Relaxed structures: CuInSbS4

In CuInSbS4, every S atom was replaced by O, Se or Te. Each began in the structure of CuInSbS4, and the atoms and the lattice relaxed within its symmetry.

CuInSbS4 (Imma), relaxed in r2SCAN+D4:
{"group": "Imma", "cell": {"a": 7.375, "b": 7.471, "c": 10.683}, "sites": [["Cu", "4e", 0, 0.25, 0.6207], ["In", "4a", 0, 0, 0], ["S", "8h", 0, 0.0061, 0.7509], ["S", "8i", 0.2459, 0.25, 0.0037], ["Sb", "4c", 0.25, 0.25, 0.25]]}

CuInSbO4 (Imma), unstable to distortion according to a learned potential, relaxed in PBEsol:
{"group": "Imma", "cell": {"a": 6.381, "b": 6.479, "c": 9.082}, "sites": [["Cu", "4e", 0, 0.25, 0.1211], ["In", "4d", 0.25, 0.25, 0.75], ["O", "8h", 0, 0.0195, 0.7362], ["O", "8i", 0.231, 0.25, 0.5032], ["Sb", "4b", 0, 0, 0.5]]}

CuInSbO4 (Imma), unstable to distortion according to a learned potential, relaxed in r2SCAN+D4:
{"group": "Imma", "cell": {"a": 6.363, "b": 6.538, "c": 9.037}, "sites": [["Cu", "4e", 0, 0.25, 0.1287], ["In", "4d", 0.25, 0.25, 0.75], ["O", "8h", 0, 0.0235, 0.7349], ["O", "8i", 0.2225, 0.25, 0.5038], ["Sb", "4b", 0, 0, 0.5]]}

CuInSbSe4 (Imma), relaxed in PBEsol:
{"group": "Imma", "cell": {"a": 7.706, "b": 7.802, "c": 11.216}, "sites": [["Cu", "4e", 0, 0.25, 0.6187], ["In", "4a", 0, 0, 0], ["Sb", "4c", 0.25, 0.25, 0.25], ["Se", "8h", 0, 0.0092, 0.7513], ["Se", "8i", 0.2462, 0.25, 0.0032]]}

CuInSbSe4 (Imma), relaxed in r2SCAN+D4:
{"group": "Imma", "cell": {"a": 7.737, "b": 7.824, "c": 11.251}, "sites": [["Cu", "4e", 0, 0.25, 0.619], ["In", "4a", 0, 0, 0], ["Sb", "4c", 0.25, 0.25, 0.25], ["Se", "8h", 0, 0.008, 0.7516], ["Se", "8i", 0.2454, 0.25, 0.0037]]}

CuInSbSe4 (Imma), relaxed in HSE06:
{"group": "Imma", "cell": {"a": 7.754, "b": 7.854, "c": 11.333}, "sites": [["Cu", "4e", 0, 0.25, 0.6176], ["In", "4a", 0, 0, 0], ["Sb", "4c", 0.25, 0.25, 0.25], ["Se", "8h", 0, 0.0045, 0.7532], ["Se", "8i", 0.2429, 0.25, 0.0061]]}

CuInSbTe4 (Imma), relaxed in PBEsol:
{"group": "Imma", "cell": {"a": 8.201, "b": 8.396, "c": 12.102}, "sites": [["Cu", "4e", 0, 0.25, 0.6193], ["In", "4a", 0, 0, 0], ["Sb", "4c", 0.25, 0.25, 0.25], ["Te", "8h", 0, 0.0131, 0.751], ["Te", "8i", 0.2479, 0.25, 0.0019]]}

CuInSbTe4 (Imma), relaxed in r2SCAN+D4:
{"group": "Imma", "cell": {"a": 8.289, "b": 8.425, "c": 12.128}, "sites": [["Cu", "4e", 0, 0.25, 0.6183], ["In", "4a", 0, 0, 0], ["Sb", "4c", 0.25, 0.25, 0.25], ["Te", "8h", 0, 0.0108, 0.7507], ["Te", "8i", 0.2466, 0.25, 0.0023]]}

CuInSbTe4 (Imma), relaxed in HSE06:
{"group": "Imma", "cell": {"a": 8.322, "b": 8.427, "c": 12.184}, "sites": [["Cu", "4e", 0, 0.25, 0.6163], ["In", "4a", 0, 0, 0], ["Sb", "4c", 0.25, 0.25, 0.25], ["Te", "8h", 0, 0.0072, 0.7521], ["Te", "8i", 0.2438, 0.25, 0.005]]}

CuInSbSe4 (Imma), held on the lattice of CuInSbS4, relaxed in r2SCAN:
{"group": "Imma", "cell": {"a": 7.407, "b": 7.503, "c": 10.725}, "sites": [["Cu", "4e", 0, 0.25, 0.6187], ["In", "4a", 0, 0, 0], ["Sb", "4c", 0.25, 0.25, 0.25], ["Se", "8h", 0, 0.0109, 0.7505], ["Se", "8i", 0.2482, 0.25, 0.0018]]}

CuInSbSe4 (Imma), held on the lattice of CuInSbS4, relaxed in PBEsol:
{"group": "Imma", "cell": {"a": 7.345, "b": 7.449, "c": 10.648}, "sites": [["Cu", "4e", 0, 0.25, 0.6184], ["In", "4a", 0, 0, 0], ["Sb", "4c", 0.25, 0.25, 0.25], ["Se", "8h", 0, 0.0124, 0.7504], ["Se", "8i", 0.2486, 0.25, 0.0014]]}

CuInSbSe4 (Imma), held on the lattice of CuInSbS4, relaxed in r2SCAN+D4:
{"group": "Imma", "cell": {"a": 7.374, "b": 7.472, "c": 10.683}, "sites": [["Cu", "4e", 0, 0.25, 0.6188], ["In", "4a", 0, 0, 0], ["Sb", "4c", 0.25, 0.25, 0.25], ["Se", "8h", 0, 0.0112, 0.7505], ["Se", "8i", 0.2485, 0.25, 0.0018]]}

CuInSbSe4 (Imma), held on the lattice of CuInSbS4, relaxed in HSE06:
{"group": "Imma", "cell": {"a": 7.393, "b": 7.504, "c": 10.761}, "sites": [["Cu", "4e", 0, 0.25, 0.6186], ["In", "4a", 0, 0, 0], ["Sb", "4c", 0.25, 0.25, 0.25], ["Se", "8h", 0, 0.0093, 0.7517], ["Se", "8i", 0.2473, 0.25, 0.0036]]}
